Crystal record: Mg2ScAs2 (P-3m1)

This crystal was built from Mg2ScN2 (P-3m1) by replacing N by As.

Structure relaxed by r2SCAN+D3(BJ) in our DFT code. Relaxed separately: the hybrid HSE06+D3(BJ) (our DFT code) and rVV10 (our DFT code).

Computing times, on virtual CPUs of a shared Intel Xeon server
Method | k-points | One run
r2SCAN+D3(BJ) (our DFT code) | 11×11×4 | 73 s on 1 CPU
r2SCAN+D3(BJ) (VASP) | 11×11×4 | not given
rVV10 (our DFT code) | 11×11×4 | 79 s on 1 CPU
r2SCAN (VASP) | 11×11×4 | not given
OFR2 (VASP) | 11×11×4 | not given
HSE06+D3(BJ) (our DFT code) | 9×9×3 | 2.7 min on 2 CPUs
One run is the wall time to compute the 5-atom cell from scratch, at fixed geometry with those k-points, plus any analysis of its bands, orbitals and charges, which differs between methods.

The cell's proportions changed by 55% as it relaxed. HSE06+D3(BJ) (our DFT code): In tests on layered crystals, this functional made a layer's own lattice about 1% too small, and put the layers about 3% too close. HSE06+D3(BJ) tends to make a metal's bands too wide and its moments too large, so a GGA is often nearer to measurement. The density of states is a broadened average over interpolated bands, and can be 20% or more from the value at the Fermi level itself.

data_Mg2ScAs2
_symmetry_space_group_name_H-M 'P-3m1'
_symmetry_Int_Tables_number 164
_cell_length_a 4.216
_cell_length_b 4.216
_cell_length_c 6.615
_cell_angle_alpha 90
_cell_angle_beta 90
_cell_angle_gamma 120
loop_
_atom_site_label
_atom_site_fract_x
_atom_site_fract_y
_atom_site_fract_z
As1 0.6667 0.3333 0.2329
Mg1 0.3333 0.6667 0.3556
Sc1 0 0 0

At 0 K, rVV10 finds no imaginary vibration at the zone centre.

Property | r2SCAN+D3(BJ) | HSE06+D3(BJ) | rVV10
Formation energy (eV/atom) | −0.934 | −0.917 | −0.716
Volume per atom (Å³) | 20.36 | 19.57 | 21.39
Bulk modulus (GPa) | 73 | n/a | 62
Density of states at E_F (states/eV per atom) | 0.43 | 0.34 | 0.49
Shear modulus (GPa) | 42 | n/a | 32
Highest phonon at Γ (cm⁻¹) | n/a | 319 | 278

It has no band gap in r2SCAN+D3(BJ), and the states at the Fermi level are mainly Sc d. It has none in HSE06+D3(BJ) either.